Relaxed structures: MgF2

Biaxial strain was applied to MgF2 in the (001) plane. Positive strain is tensile. The atoms and the rest of the lattice relaxed, so that the only stress is the imposed one.

MgF2 (P42/mnm), relaxed in PBE+D3(BJ) (GPAW):
{"group": "P4_2/mnm", "cell": {"a": 4.655, "c": 3.074}, "sites": [["F", "4f", 0.197, 0.803, 0.5], ["Mg", "2a", 0, 0, 0]]}

MgF2 (P42/mnm), -1% biaxial strain in the (001) plane, relaxed in PBEsol (VASP):
{"group": "P4_2/mnm", "cell": {"a": 4.579, "c": 3.075}, "sites": [["F", "4f", 0.1965, 0.8035, 0.5], ["Mg", "2a", 0, 0, 0]]}

MgF2 (P42/mnm), -1% biaxial strain in the (001) plane, relaxed in PBE+D3(BJ) (GPAW):
{"group": "P4_2/mnm", "cell": {"a": 4.608, "c": 3.094}, "sites": [["F", "4f", 0.1968, 0.8032, 0.5], ["Mg", "2a", 0, 0, 0]]}

MgF2 (P42/mnm), -1% biaxial strain in the (001) plane, relaxed in LDA (CP2K):
{"group": "P4_2/mnm", "cell": {"a": 4.529, "c": 3.091}, "sites": [["F", "4f", 0.1958, 0.8042, 0.5], ["Mg", "2a", 0, 0, 0]]}

MgF2 (P42/mnm), -0.5% biaxial strain in the (001) plane, relaxed in PBEsol (VASP):
{"group": "P4_2/mnm", "cell": {"a": 4.602, "c": 3.065}, "sites": [["F", "4f", 0.1967, 0.8033, 0.5], ["Mg", "2a", 0, 0, 0]]}

MgF2 (P42/mnm), -0.5% biaxial strain in the (001) plane, relaxed in PBE+D3(BJ) (GPAW):
{"group": "P4_2/mnm", "cell": {"a": 4.632, "c": 3.084}, "sites": [["F", "4f", 0.1969, 0.8031, 0.5], ["Mg", "2a", 0, 0, 0]]}

MgF2 (P42/mnm), -0.5% biaxial strain in the (001) plane, relaxed in LDA (CP2K):
{"group": "P4_2/mnm", "cell": {"a": 4.552, "c": 3.081}, "sites": [["F", "4f", 0.1961, 0.8039, 0.5], ["Mg", "2a", 0, 0, 0]]}

MgF2 (P42/mnm), +0.5% biaxial strain in the (001) plane, relaxed in PBEsol (VASP):
{"group": "P4_2/mnm", "cell": {"a": 4.648, "c": 3.046}, "sites": [["F", "4f", 0.1968, 0.8032, 0.5], ["Mg", "2a", 0, 0, 0]]}

MgF2 (P42/mnm), +0.5% biaxial strain in the (001) plane, relaxed in PBE+D3(BJ) (GPAW):
{"group": "P4_2/mnm", "cell": {"a": 4.678, "c": 3.064}, "sites": [["F", "4f", 0.197, 0.803, 0.5], ["Mg", "2a", 0, 0, 0]]}

MgF2 (P42/mnm), +0.5% biaxial strain in the (001) plane, relaxed in LDA (CP2K):
{"group": "P4_2/mnm", "cell": {"a": 4.598, "c": 3.061}, "sites": [["F", "4f", 0.1964, 0.8036, 0.5], ["Mg", "2a", 0, 0, 0]]}

MgF2 (P42/mnm), +1% biaxial strain in the (001) plane, relaxed in PBEsol (VASP):
{"group": "P4_2/mnm", "cell": {"a": 4.672, "c": 3.036}, "sites": [["F", "4f", 0.1968, 0.8032, 0.5], ["Mg", "2a", 0, 0, 0]]}

MgF2 (P42/mnm), +1% biaxial strain in the (001) plane, relaxed in PBE+D3(BJ) (GPAW):
{"group": "P4_2/mnm", "cell": {"a": 4.702, "c": 3.055}, "sites": [["F", "4f", 0.197, 0.803, 0.5], ["Mg", "2a", 0, 0, 0]]}

MgF2 (P42/mnm), +1% biaxial strain in the (001) plane, relaxed in LDA (CP2K):
{"group": "P4_2/mnm", "cell": {"a": 4.621, "c": 3.051}, "sites": [["F", "4f", 0.1965, 0.8035, 0.5], ["Mg", "2a", 0, 0, 0]]}

MgF2 (P42/mnm), +1% biaxial strain in the (001) plane, other dimensions held, relaxed in PBEsol (VASP):
{"group": "P4_2/mnm", "cell": {"a": 4.672, "c": 3.055}, "sites": [["F", "4f", 0.1965, 0.8035, 0.5], ["Mg", "2a", 0, 0, 0]]}

MgF2 (P42/mnm), +1% biaxial strain in the (001) plane, other dimensions held, relaxed in PBE+D3(BJ) (GPAW):
{"group": "P4_2/mnm", "cell": {"a": 4.702, "c": 3.074}, "sites": [["F", "4f", 0.1967, 0.8033, 0.5], ["Mg", "2a", 0, 0, 0]]}

MgF2 (P42/mnm), +1% biaxial strain in the (001) plane, other dimensions held, relaxed in LDA (CP2K):
{"group": "P4_2/mnm", "cell": {"a": 4.621, "c": 3.07}, "sites": [["F", "4f", 0.1962, 0.8038, 0.5], ["Mg", "2a", 0, 0, 0]]}
